Relaxed structures: CaCdZnSb2

Biaxial strain was applied to CaCdZnSb2 in the (0001) plane. Positive strain is tensile. The atoms and the rest of the lattice relaxed, so that the only stress is the imposed one.

CaCdZnSb2 (P3m1), relaxed in PBEsol (GPAW):
{"group": "P3m1", "cell": {"a": 4.522, "c": 7.436}, "sites": [["Ca", "1a", 0, 0, 0.9996], ["Cd", "1b", "1/3", "2/3", 0.6289], ["Sb", "1b", "1/3", "2/3", 0.2474], ["Sb", "1c", "2/3", "1/3", 0.7572], ["Zn", "1c", "2/3", "1/3", 0.367]]}

CaCdZnSb2 (P3m1), -2% biaxial strain in the (0001) plane, relaxed in PBEsol (GPAW):
{"group": "P3m1", "cell": {"a": 4.432, "c": 7.554}, "sites": [["Ca", "1a", 0, 0, 0.999], ["Cd", "1b", "1/3", "2/3", 0.6231], ["Sb", "1b", "1/3", "2/3", 0.2488], ["Sb", "1c", "2/3", "1/3", 0.7591], ["Zn", "1c", "2/3", "1/3", 0.37]]}

CaCdZnSb2 (P3m1), -1% biaxial strain in the (0001) plane, relaxed in PBEsol (GPAW):
{"group": "P3m1", "cell": {"a": 4.477, "c": 7.495}, "sites": [["Ca", "1a", 0, 0, 0.9993], ["Cd", "1b", "1/3", "2/3", 0.626], ["Sb", "1b", "1/3", "2/3", 0.2481], ["Sb", "1c", "2/3", "1/3", 0.7582], ["Zn", "1c", "2/3", "1/3", 0.3684]]}

CaCdZnSb2 (P3m1), +1% biaxial strain in the (0001) plane, relaxed in PBEsol (GPAW):
{"group": "P3m1", "cell": {"a": 4.567, "c": 7.374}, "sites": [["Ca", "1a", 0, 0, 0], ["Cd", "1b", "1/3", "2/3", 0.6319], ["Sb", "1b", "1/3", "2/3", 0.2467], ["Sb", "1c", "2/3", "1/3", 0.7562], ["Zn", "1c", "2/3", "1/3", 0.3653]]}

CaCdZnSb2 (P3m1), +2% biaxial strain in the (0001) plane, relaxed in PBEsol (GPAW):
{"group": "P3m1", "cell": {"a": 4.613, "c": 7.317}, "sites": [["Ca", "1a", 0, 0, 0.0004], ["Cd", "1b", "1/3", "2/3", 0.6348], ["Sb", "1b", "1/3", "2/3", 0.246], ["Sb", "1c", "2/3", "1/3", 0.7551], ["Zn", "1c", "2/3", "1/3", 0.3638]]}

CaCdZnSb2 (P3m1), +2% biaxial strain in the (0001) plane, other dimensions held, relaxed in PBEsol (GPAW):
{"group": "P3m1", "cell": {"a": 4.613, "c": 7.436}, "sites": [["Ca", "1a", 0, 0, 0.9999], ["Cd", "1b", "1/3", "2/3", 0.6329], ["Sb", "1b", "1/3", "2/3", 0.2484], ["Sb", "1c", "2/3", "1/3", 0.754], ["Zn", "1c", "2/3", "1/3", 0.3648]]}
